Rh6AsP3 (Fmm2)

This crystal was derived from Rh3P2 (P-4m2) by replacing 25% of the P by As in an ordered pattern.

Structure relaxed by r2SCAN in our DFT code. Relaxed separately: PBEsol (our DFT code) and the machine-learned potential PET-MAD-S 1.6.

Computing times, on virtual CPUs of a shared AMD EPYC server
Method | k-points | One run
r2SCAN (our DFT code) | 7×7×7 | 92 s on 1 CPU
PBEsol (our DFT code) | 7×7×7 | 64 s on 1 CPU
SCAN (VASP) | 7×7×7 | not given
PET-MAD-S 1.6 | n/a | under 1 s on 1 CPU
One run is the wall time to compute the 10-atom cell from scratch, at fixed geometry with those k-points, plus any analysis of its bands, orbitals and charges, which differs between methods.

The formation energy's elemental references include orthorhombic P. The density of states is a broadened average over interpolated bands, and can be 20% or more from the value at the Fermi level itself.

Property | Method and value
Formation energy (eV/atom) | r2SCAN gives −0.689, PBEsol gives −0.670, PET-MAD-S 1.6 gives −0.699
Volume per atom (Å³) | r2SCAN gives 14.25, PBEsol gives 13.99, PET-MAD-S 1.6 gives 14.32
Density of states within 0.4 eV of E_F (states/eV per atom) | r2SCAN gives 0.51, PBEsol gives 0.56

It has no band gap in r2SCAN, and the states at the Fermi level are mainly Rh d.

At 0 K, r2SCAN finds it unstable, with imaginary vibration at the zone centre (down to 46i cm⁻¹).

{"space_group": "Fmm2 (No. 42)", "abc_angstrom": [6.65, 6.848, 12.514], "angles": [90, 90, 90], "sites": [["As", "4a", 0, 0, 0.3695], ["P", "4a", 0, 0, 0.8841], ["P", "8b", 0.25, 0.25, 0.1216], ["Rh", "8c", 0, 0.2701, 0.2472], ["Rh", "4a", 0, 0, 0.5661], ["Rh", "4a", 0, 0, 0.0694], ["Rh", "8b", 0.25, 0.25, 0.4366]]}